Relaxed structures: SiS2

The crystal structure of SiS2 was changed from P6322 to octahedral (1T), trigonal prismatic (2H) or pyrite. The composition was held, and the atoms and the lattice relaxed within each structure's symmetry.

SiS2 (P6322), unstable to distortion according to a learned potential, relaxed in r2SCAN+D3(BJ) (our DFT code):
{"group": "P6_322", "cell": {"a": 5.907, "c": 11.009}, "sites": [["S", "2c", "1/3", "2/3", 0.25], ["S", "6g", 0, 0.3139, 0], ["Si", "4f", "1/3", "2/3", 0.0592]]}

SiS2 (P6322), unstable to distortion according to a learned potential, relaxed in rVV10 (our DFT code):
{"group": "P6_322", "cell": {"a": 5.958, "c": 11.132}, "sites": [["S", "2c", "1/3", "2/3", 0.25], ["S", "6g", 0, 0.311, 0], ["Si", "4f", "1/3", "2/3", 0.0591]]}

SiS2 (P6322), unstable to distortion according to a learned potential, relaxed in LDA (Quantum ESPRESSO):
{"group": "P6_322", "cell": {"a": 5.821, "c": 10.998}, "sites": [["S", "2c", "1/3", "2/3", 0.25], ["S", "6g", 0, 0.3056, 0], ["Si", "4f", "1/3", "2/3", 0.0593]]}

SiS2 (P6322), unstable to distortion according to a learned potential, relaxed in r2SCAN+D4 (our DFT code):
{"group": "P6_322", "cell": {"a": 5.912, "c": 11.016}, "sites": [["S", "2c", "1/3", "2/3", 0.25], ["S", "6g", 0, 0.3143, 0], ["Si", "4f", "1/3", "2/3", 0.0593]]}

SiS2 (P63/mmc), unstable to distortion according to a learned potential, relaxed in rVV10 (our DFT code):
{"group": "P6_3/mmc", "cell": {"a": 3.274, "c": 12.026}, "sites": [["S", "4f", "1/3", "2/3", 0.6277], ["Si", "2c", "1/3", "2/3", 0.25]]}

SiS2 (P63/mmc), unstable to distortion according to a learned potential, relaxed in LDA (Quantum ESPRESSO):
{"group": "P6_3/mmc", "cell": {"a": 3.189, "c": 11.558}, "sites": [["S", "4f", "1/3", "2/3", 0.6244], ["Si", "2c", "1/3", "2/3", 0.25]]}

SiS2 (P63/mmc), unstable to distortion according to a learned potential, relaxed in r2SCAN+D4 (our DFT code):
{"group": "P6_3/mmc", "cell": {"a": 3.221, "c": 12.197}, "sites": [["S", "4f", "1/3", "2/3", 0.6314], ["Si", "2c", "1/3", "2/3", 0.25]]}

SiS2 (Pa-3), relaxed in rVV10 (our DFT code):
{"group": "Pa-3", "cell": {"a": 5.82}, "sites": [["S", "8c", 0.1523, 0.6523, 0.8477], ["Si", "4a", 0, 0, 0]]}

SiS2 (Pa-3), relaxed in LDA (Quantum ESPRESSO):
{"group": "Pa-3", "cell": {"a": 5.659}, "sites": [["S", "8c", 0.152, 0.652, 0.848], ["Si", "4a", 0, 0, 0]]}

SiS2 (Pa-3), relaxed in r2SCAN+D4 (our DFT code):
{"group": "Pa-3", "cell": {"a": 5.703}, "sites": [["S", "8c", 0.1527, 0.6527, 0.8473], ["Si", "4a", 0, 0, 0]]}
